Relaxed structures: B4P2AsSb

In B4P2AsSb, every As atom was replaced by N or Bi. Each began in the structure of B4P2AsSb, and the atoms and the lattice relaxed within its symmetry.

B4P2AsSb (P3m1), relaxed in PBEsol (GPAW):
{"group": "P3m1", "cell": {"a": 3.353, "c": 11.139}, "sites": [["As", "1a", 0, 0, 0.4481], ["B", "1a", 0, 0, 0.2647], ["B", "1a", 0, 0, 0.7464], ["B", "1c", "2/3", "1/3", 0.5124], ["B", "1c", "2/3", "1/3", 0.9799], ["P", "1a", 0, 0, 0.925], ["P", "1c", "2/3", "1/3", 0.6891], ["Sb", "1c", "2/3", "1/3", 0.1843]]}

B4P2NSb (P3m1), unstable to distortion according to a learned potential, relaxed in r2SCAN (VASP):
{"group": "P3m1", "cell": {"a": 3.206, "c": 10.654}, "sites": [["B", "1a", 0, 0, 0.2987], ["B", "1a", 0, 0, 0.7366], ["B", "1c", "2/3", "1/3", 0.4918], ["B", "1c", "2/3", "1/3", 0.9825], ["N", "1a", 0, 0, 0.4437], ["P", "1a", 0, 0, 0.9234], ["P", "1c", "2/3", "1/3", 0.6754], ["Sb", "1c", "2/3", "1/3", 0.1978]]}

B4P2NSb (P3m1), unstable to distortion according to a learned potential, relaxed in PBEsol (GPAW):
{"group": "P3m1", "cell": {"a": 3.185, "c": 10.612}, "sites": [["B", "1a", 0, 0, 0.2992], ["B", "1a", 0, 0, 0.7369], ["B", "1c", "2/3", "1/3", 0.4907], ["B", "1c", "2/3", "1/3", 0.9835], ["N", "1a", 0, 0, 0.4441], ["P", "1a", 0, 0, 0.9236], ["P", "1c", "2/3", "1/3", 0.6751], ["Sb", "1c", "2/3", "1/3", 0.197]]}

B4P2BiSb (P3m1), relaxed in PBEsol (GPAW):
{"group": "P3m1", "cell": {"a": 3.473, "c": 11.55}, "sites": [["B", "1a", 0, 0, 0.2455], ["B", "1a", 0, 0, 0.7527], ["B", "1c", "2/3", "1/3", 0.5319], ["B", "1c", "2/3", "1/3", 0.9758], ["Bi", "1a", 0, 0, 0.447], ["P", "1a", 0, 0, 0.9245], ["P", "1c", "2/3", "1/3", 0.6987], ["Sb", "1c", "2/3", "1/3", 0.1738]]}
